WPt2Se4Te2 (Cm)

This crystal was built from MoPt2Se4Te2 (Cm; itself made from PtSe2 by substitution) by replacing Mo by W.

Structure relaxed by rev-vdW-DF2 in the program VASP.

Computing times, on virtual CPUs of a shared Intel Xeon server
Method | k-points | One run
rev-vdW-DF2 (VASP) | 8×5×8 | 2.4 min on 6 CPUs
r2SCAN+rVV10 (VASP) | 8×5×8 | 4.3 min on 4 CPUs
HSE06 (VASP) | 4×3×4 | 12 min on 16 CPUs
One run is the wall time to compute the 9-atom cell from scratch, at fixed geometry with those k-points, plus any analysis of its bands, orbitals and charges, which differs between methods.

A machine-learned potential finds that this structure, once disturbed, distorts and gains at least 26 meV per atom.

The crystal is monoclinic (Cm). Its primitive cell in POSCAR format:
WPt2Se4Te2
1.0
0 3.6493 0
0.5382 0 6.1865
9.4946 -1.8247 0.7914
Se W Te Pt
4 1 2 2
Direct
0.5741 0.7793 0.1481
0.7697 0.2621 0.5393
0.8978 0.7852 0.7956
0.2364 0.706 0.4729
0.312 0.9813 0.624
0.4244 0.248 0.8488
0.1023 0.2479 0.2045
0.0007 0.0024 0.0014
0.6826 0.9878 0.3653

Method | Formation energy (eV/atom) | Volume per atom (Å³)
rev-vdW-DF2 | −0.215 | 23.64

It has no band gap in rev-vdW-DF2.